Relaxed structures: Ge3Si2C3

One point defect at a time was put into Ge3Si2C3: Ge-on-Si antisite (site 1 of 2); Si vacancy (site 2 of 2); O interstitial. The perfect cell has 32 atoms. Its lattice was held, and the atoms relaxed.

Ge3Si2C3 (P3m1), relaxed in PBE (Quantum ESPRESSO):
{"group": "P3m1", "cell": {"a": 3.374, "c": 11.338}, "sites": [["C", "1a", 0, 0, 0.9042], ["C", "1b", "1/3", "2/3", 0.3348], ["C", "1c", "2/3", "1/3", 0.6702], ["Ge", "1a", 0, 0, 0.3925], ["Ge", "1a", 0, 0, 0.6126], ["Ge", "1c", "2/3", "1/3", 0.8476], ["Si", "1a", 0, 0, 0.0715], ["Si", "1b", "1/3", "2/3", 0.1666]]}

A neutral Ge-on-Si antisite (site 1 of 2) in Ge3Si2C3 (P3m1), 32-atom cell, relaxed in PBE (Quantum ESPRESSO):
{"group": "P3m1", "cell": {"a": 6.748, "c": 11.338}, "sites": [["C", "1a", 0, 0, 0.8996], ["C", "1b", "1/3", "2/3", 0.6702], ["C", "1c", "2/3", "1/3", 0.3355], ["C", "3d", 0.1672, 0.3344, 0.3356], ["C", "3d", 0.3339, 0.167, 0.6694], ["C", "3d", 0.5001, 0.0002, 0.9039], ["Ge", "1a", 0, 0, 0.0746], ["Ge", "1a", 0, 0, 0.3923], ["Ge", "1a", 0, 0, 0.6123], ["Ge", "1b", "1/3", "2/3", 0.8477], ["Ge", "3d", 0, 0.5, 0.6124], ["Ge", "3d", 0.0001, 0.5, 0.3933], ["Ge", "3d", 0.3334, 0.1667, 0.8464], ["Si", "1c", "2/3", "1/3", 0.1674], ["Si", "3d", 0.1714, 0.3427, 0.1681], ["Si", "3d", 0.5011, 0.0021, 0.071]]}

A neutral Si vacancy (site 2 of 2) in Ge3Si2C3 (P3m1), 32-atom cell, relaxed in PBE (Quantum ESPRESSO):
{"group": "P3m1", "cell": {"a": 6.748, "c": 11.338}, "sites": [["C", "1a", 0, 0, 0.3399], ["C", "1b", "1/3", "2/3", 0.9041], ["C", "1c", "2/3", "1/3", 0.6781], ["C", "3d", 0.1666, 0.3333, 0.6681], ["C", "3d", 0.3283, 0.1641, 0.9089], ["C", "3d", 0.5006, 0.0011, 0.3314], ["Ge", "1b", "1/3", "2/3", 0.3882], ["Ge", "1b", "1/3", "2/3", 0.6103], ["Ge", "1c", "2/3", "1/3", 0.8571], ["Ge", "3d", 0.1659, 0.3318, 0.845], ["Ge", "3d", 0.3264, 0.1632, 0.3902], ["Ge", "3d", 0.3385, 0.1692, 0.612], ["Si", "1b", "1/3", "2/3", 0.0694], ["Si", "3d", 0.259, 0.1295, 0.0747], ["Si", "3d", 0.5082, 0.0164, 0.1652]]}

A neutral O interstitial in Ge3Si2C3 (P3m1), 32-atom cell, relaxed in PBE (Quantum ESPRESSO):
33
Lattice="6.748 0 0 -3.374 5.8439 0 0 0 11.3377" pbc="T T T"
Si 2.766 5.493 0.39
Si 3.812 0.095 0.67
Si 1.988 3.254 0.67
Si -1.626 2.957 0.8
O 0.418 0.241 1.614
Si 3.351 1.935 1.9
Si 0.201 2.076 1.939
Si -1.476 4.98 1.939
Si 0.844 4.383 2.322
C -0.014 1.906 3.819
C 3.349 1.933 3.803
C -1.73 4.879 3.819
C 1.606 4.823 3.959
Ge 5.059 2.921 4.407
Ge 3.32 5.813 4.446
Ge 3.302 0.011 4.547
Ge 1.661 2.854 4.547
Ge 0.008 0.004 6.903
Ge -1.678 2.927 6.864
Ge 3.357 0.018 6.963
Ge 1.694 2.898 6.963
C 5.06 0.996 7.51
C 3.393 3.884 7.51
C 1.688 0.975 7.599
C 0 3.896 7.564
Ge 5.076 1.005 9.486
Ge 3.409 3.893 9.486
Ge 1.697 0.98 9.59
Ge 0.004 3.898 9.574
C 0.032 0.018 10.051
C 3.393 0.016 10.166
C 1.71 2.93 10.166
C 5.057 2.92 10.231
